Computed properties of Pd5GeSi4 (P4/mmm)

Pd5GeSi4 was built from Ru5GeSi4 (P4/mmm) by replacing Ru by Pd.

How was it computed?
The geometry is from r2SCAN (our DFT code, 500 eV cutoff) under symmetry constraints. Values from PBEsol (our DFT code) and the machine-learned potential PET-MAD-S 1.6 follow a separate relaxation.

Computing times, on virtual CPUs of a shared AMD EPYC server
Method | k-points | One run
r2SCAN (our DFT code) | 10×10×2 | 48 s on 1 CPU
PBEsol (our DFT code) | 10×10×2 | 32 s on 1 CPU
r2SCAN+rVV10+SOC (our DFT code) | 10×10×2 | 2.4 min on 8 CPUs
TM (VASP) | 10×10×2 | not given
HSE06 (our DFT code) | 10×10×2 | 52 s on 4 CPUs
PET-MAD-S 1.6 | n/a | under 1 s on 1 CPU
One run is the wall time to compute the 10-atom cell from scratch, at fixed geometry with those k-points, plus any analysis of its bands, orbitals and charges, which differs between methods.

In a related crystal, the density of states at E_F still moved on a denser k-mesh. The density of states is a broadened average over interpolated bands, and can be 20% or more from the value at the Fermi level itself.

What does the calculation predict?
Formation energy (eV/atom): r2SCAN gives −0.206, PBEsol gives −0.368, PET-MAD-S 1.6 gives −0.221
Volume per atom (Å³): r2SCAN gives 14.52, PBEsol gives 14.27, PET-MAD-S 1.6 gives 14.48
Density of states at E_F (states/eV per atom): r2SCAN gives 0.33, PBEsol gives 0.35
Highest phonon at Γ (cm⁻¹): PBEsol gives 315, PET-MAD-S 1.6 gives 305

It has no band gap in r2SCAN, and the states at the Fermi level are mainly Si p and Pd d. It has none in HSE06 either.

What is known of its stability?
At 0 K, PBEsol finds an imaginary vibration in a supercell of 320 atoms, which may only come from too few k-points.

Where are the atoms?
The crystal is tetragonal (P4/mmm). Its primitive cell in extended XYZ format, in Å:
10
Lattice="2.9786 0 0 0 2.9786 0 0 0 16.3655" pbc="T T T"
Si 1.489 1.489 1.581
Si 1.489 1.489 14.784
Si 1.489 1.489 4.762
Si 1.489 1.489 11.603
Ge 1.489 1.489 8.183
Pd 0 0 0
Pd 0 0 3.091
Pd 0 0 13.275
Pd 0 0 6.097
Pd 0 0 10.268